Relaxed structures: Ge7Si

Shear strain was applied to Ge7Si between [100] and [010]. The strain is the decrease of the right angle between them, in hundredths of a radian. Indices refer to the conventional cell of the ordered crystal (Cm). On the cubic axes of the simpler crystal in which Si and Ge aren't told apart, [010] is of the type <110> and [100] is of the type <332>. Only the atoms relaxed in the strained cells.

Ge7Si (Cm), relaxed in LDA (GPAW):
{"group": "Cm", "cell": {"a": 13.128, "b": 3.966, "c": 6.851, "beta": 100.11}, "sites": [["Ge", "2a", 0.0006, 0, 0.9959], ["Ge", "2a", 0.0017, 0.5, 0.505], ["Ge", "2a", 0.0625, 0.5, 0.1875], ["Ge", "2a", 0.2471, 0, 0.7492], ["Ge", "2a", 0.2508, 0.5, 0.2502], ["Ge", "2a", 0.312, 0.5, 0.9358], ["Ge", "2a", 0.3129, 0, 0.4389], ["Si", "2a", 0.0624, 0, 0.6873]]}

Ge7Si (Cm), relaxed in r2SCAN+D3(BJ) (GPAW):
{"group": "Cm", "cell": {"a": 13.19, "b": 3.982, "c": 6.885, "beta": 100.07}, "sites": [["Ge", "2a", 0.0006, 0, 0.9959], ["Ge", "2a", 0.0016, 0.5, 0.5049], ["Ge", "2a", 0.0625, 0.5, 0.1875], ["Ge", "2a", 0.2472, 0, 0.7493], ["Ge", "2a", 0.2508, 0.5, 0.2502], ["Ge", "2a", 0.3121, 0.5, 0.936], ["Ge", "2a", 0.3129, 0, 0.4389], ["Si", "2a", 0.0624, 0, 0.6874]]}

Ge7Si (Cm), relaxed in HSE06 (our DFT code):
{"group": "Cm", "cell": {"a": 13.252, "b": 3.997, "c": 6.921, "beta": 100.03}, "sites": [["Ge", "2a", 0.0006, 0, 0.9956], ["Ge", "2a", 0.0017, 0.5, 0.5053], ["Ge", "2a", 0.0625, 0.5, 0.1875], ["Ge", "2a", 0.2469, 0, 0.7491], ["Ge", "2a", 0.2509, 0.5, 0.2502], ["Ge", "2a", 0.312, 0.5, 0.9358], ["Ge", "2a", 0.313, 0, 0.4391], ["Si", "2a", 0.0624, 0, 0.6874]]}

Ge7Si (Cm), relaxed in HISS+SOC (our DFT code):
{"group": "Cm", "cell": {"a": 13.158, "b": 3.967, "c": 6.872, "beta": 100.02}, "sites": [["Ge", "2a", 0.1871, 0.5, 0.5611], ["Ge", "2a", 0.188, 0, 0.0641], ["Ge", "2a", 0.2492, 0, 0.7499], ["Ge", "2a", 0.2528, 0.5, 0.2508], ["Ge", "2a", 0.4375, 0, 0.8125], ["Ge", "2a", 0.4984, 0, 0.4951], ["Ge", "2a", 0.4994, 0.5, 0.0041], ["Si", "2a", 0.4376, 0.5, 0.3126]]}

Ge7Si (Cm), +2.25% shear strain between [100] and [010], relaxed in r2SCAN (our DFT code):
8
Lattice="6.5905 -1.9221 0.0015 6.6355 2.0708 0.0015 -1.2102 -0.0136 6.796" pbc="T T T"
Ge 7.213 0.078 1.276
Ge 9.628 0.111 1.703
Ge 3.608 0.036 2.985
Ge 6.024 0.072 3.435
Si -0.006 -0.002 4.672
Ge 2.36 0.029 5.092
Ge 9.607 0.103 6.362
Ge 5.393 -1.932 6.768

Ge7Si (Cm), +2.25% shear strain between [100] and [010], relaxed in PBEsol (our DFT code):
8
Lattice="6.5874 -1.9225 0 6.6323 2.0712 0 -1.2112 -0.0136 6.7915" pbc="T T T"
Ge 7.209 0.078 1.273
Ge 9.623 0.111 1.7
Ge 3.606 0.036 2.982
Ge 6.022 0.073 3.433
Si -0.008 -0.001 4.668
Ge 2.356 0.029 5.088
Ge 9.601 0.103 6.355
Ge 5.39 -1.932 6.761

Ge7Si (Cm), +2.25% shear strain between [100] and [010], relaxed in LDA (GPAW):
8
Lattice="6.5418 -1.9092 -0.0001 6.5864 2.0569 -0.0001 -1.203 -0.0135 6.7443" pbc="T T T"
Ge 7.159 0.078 1.264
Ge 9.555 0.11 1.687
Ge 3.58 0.036 2.96
Ge 5.978 0.072 3.406
Si -0.008 -0.002 4.635
Ge 2.343 0.029 5.053
Ge 9.535 0.102 6.312
Ge 5.352 -1.919 6.717

Ge7Si (Cm), +2.25% shear strain between [100] and [010], relaxed in HSE06 (our DFT code):
8
Lattice="6.6034 -1.9241 0.0042 6.6485 2.073 0.0042 -1.2099 -0.0136 6.8137" pbc="T T T"
Ge 7.228 0.078 1.282
Ge 9.648 0.112 1.711
Ge 3.616 0.037 2.995
Ge 6.037 0.072 3.447
Si -0.005 -0.002 4.684
Ge 2.366 0.03 5.106
Ge 9.628 0.104 6.383
Ge 5.407 -1.934 6.788

Ge7Si (Cm), +2.25% shear strain between [100] and [010], relaxed in HISS+SOC (our DFT code):
8
Lattice="6.5562 -1.9101 0.004 6.601 2.0579 0.004 -1.2014 -0.0135 6.7654" pbc="T T T"
Ge 7.176 0.077 1.273
Ge 9.578 0.11 1.698
Ge 3.59 0.037 2.972
Ge 5.993 0.071 3.42
Si -0.005 -0.002 4.651
Ge 2.352 0.029 5.071
Ge 9.56 0.103 6.338
Ge 5.367 -1.92 6.742

Ge7Si (Cm), +4.5% shear strain between [100] and [010], relaxed in r2SCAN (our DFT code):
8
Lattice="6.5681 -1.8478 0.0015 6.658 2.1452 0.0015 -1.2102 -0.0272 6.796" pbc="T T T"
Ge 7.213 0.156 1.276
Ge 9.627 0.222 1.703
Ge 3.608 0.073 2.985
Ge 6.024 0.144 3.435
Si -0.006 -0.003 4.672
Ge 2.359 0.058 5.092
Ge 9.607 0.207 6.363
Ge 5.371 -1.868 6.768

Ge7Si (Cm), +4.5% shear strain between [100] and [010], relaxed in PBEsol (our DFT code):
8
Lattice="6.565 -1.8481 0 6.6548 2.1456 0 -1.2112 -0.0273 6.7915" pbc="T T T"
Ge 7.209 0.154 1.273
Ge 9.623 0.224 1.699
Ge 3.606 0.073 2.983
Ge 6.022 0.144 3.433
Si -0.008 -0.006 4.668
Ge 2.356 0.06 5.088
Ge 9.601 0.207 6.355
Ge 5.368 -1.868 6.761

Ge7Si (Cm), +4.5% shear strain between [100] and [010], relaxed in LDA (GPAW):
8
Lattice="6.5195 -1.8354 -0.0001 6.6087 2.1308 -0.0001 -1.203 -0.0271 6.7443" pbc="T T T"
Ge 7.159 0.153 1.265
Ge 9.555 0.222 1.687
Ge 3.58 0.072 2.961
Ge 5.978 0.143 3.406
Si -0.008 -0.005 4.636
Ge 2.343 0.06 5.053
Ge 9.535 0.205 6.312
Ge 5.329 -1.855 6.716

Ge7Si (Cm), +4.5% shear strain between [100] and [010], relaxed in HSE06 (our DFT code):
8
Lattice="6.5809 -1.8497 0.0042 6.671 2.1474 0.0042 -1.2099 -0.0273 6.8137" pbc="T T T"
Ge 7.228 0.156 1.282
Ge 9.648 0.223 1.711
Ge 3.617 0.074 2.995
Ge 6.037 0.144 3.447
Si -0.005 -0.004 4.684
Ge 2.365 0.059 5.107
Ge 9.629 0.207 6.383
Ge 5.384 -1.87 6.788

Ge7Si (Cm), +4.5% shear strain between [100] and [010], relaxed in HISS+SOC (our DFT code):
8
Lattice="6.5339 -1.8362 0.0039 6.6233 2.1318 0.004 -1.2014 -0.0271 6.7654" pbc="T T T"
Ge 7.176 0.155 1.273
Ge 9.578 0.221 1.698
Ge 3.59 0.073 2.972
Ge 5.993 0.143 3.42
Si -0.005 -0.004 4.651
Ge 2.352 0.058 5.071
Ge 9.56 0.206 6.339
Ge 5.345 -1.856 6.742

Ge7Si (Cm), +6.75% shear strain between [100] and [010], relaxed in r2SCAN (our DFT code):
8
Lattice="6.5456 -1.7734 0.0015 6.6804 2.2195 0.0016 -1.2102 -0.0409 6.796" pbc="T T T"
Ge 7.213 0.234 1.276
Ge 9.627 0.332 1.703
Ge 3.608 0.11 2.985
Ge 6.024 0.217 3.435
Si -0.006 -0.005 4.672
Ge 2.359 0.087 5.092
Ge 9.607 0.31 6.363
Ge 5.348 -1.803 6.767

Ge7Si (Cm), +6.75% shear strain between [100] and [010], relaxed in PBEsol (our DFT code):
8
Lattice="6.5425 -1.7738 0 6.6773 2.2199 0 -1.2112 -0.0409 6.7915" pbc="T T T"
Ge 7.209 0.232 1.273
Ge 9.623 0.335 1.699
Ge 3.606 0.109 2.983
Ge 6.022 0.217 3.433
Si -0.008 -0.007 4.668
Ge 2.355 0.09 5.088
Ge 9.601 0.31 6.355
Ge 5.345 -1.803 6.76

Ge7Si (Cm), +6.75% shear strain between [100] and [010], relaxed in LDA (GPAW):
8
Lattice="6.4972 -1.7615 -0.0001 6.631 2.2046 -0.0001 -1.203 -0.0406 6.7443" pbc="T T T"
Ge 7.159 0.23 1.264
Ge 9.555 0.333 1.687
Ge 3.581 0.109 2.961
Ge 5.978 0.215 3.406
Si -0.008 -0.008 4.636
Ge 2.342 0.09 5.053
Ge 9.535 0.308 6.312
Ge 5.307 -1.791 6.716

Ge7Si (Cm), +6.75% shear strain between [100] and [010], relaxed in r2SCAN+D3(BJ) (GPAW):
8
Lattice="6.5274 -1.7685 0.0019 6.6619 2.2133 0.002 -1.2065 -0.0408 6.7781" pbc="T T T"
Ge 7.193 0.233 1.273
Ge 9.6 0.332 1.699
Ge 3.598 0.109 2.977
Ge 6.007 0.216 3.424
Si -0.006 -0.006 4.659
Ge 2.355 0.088 5.08
Ge 9.582 0.309 6.348
Ge 5.333 -1.798 6.752

Ge7Si (Cm), +6.75% shear strain between [100] and [010], relaxed in HSE06 (our DFT code):
8
Lattice="6.5584 -1.7753 0.0042 6.6935 2.2218 0.0042 -1.2099 -0.0409 6.8137" pbc="T T T"
Ge 7.228 0.234 1.282
Ge 9.647 0.334 1.711
Ge 3.617 0.111 2.995
Ge 6.037 0.215 3.447
Si -0.004 -0.007 4.684
Ge 2.365 0.089 5.106
Ge 9.629 0.311 6.383
Ge 5.361 -1.806 6.787

Ge7Si (Cm), +6.75% shear strain between [100] and [010], relaxed in HISS+SOC (our DFT code):
8
Lattice="6.5115 -1.7623 0.0039 6.6457 2.2056 0.004 -1.2014 -0.0406 6.7654" pbc="T T T"
Ge 7.176 0.233 1.273
Ge 9.577 0.331 1.699
Ge 3.591 0.11 2.973
Ge 5.993 0.214 3.419
Si -0.005 -0.006 4.651
Ge 2.351 0.088 5.071
Ge 9.56 0.309 6.339
Ge 5.322 -1.792 6.741
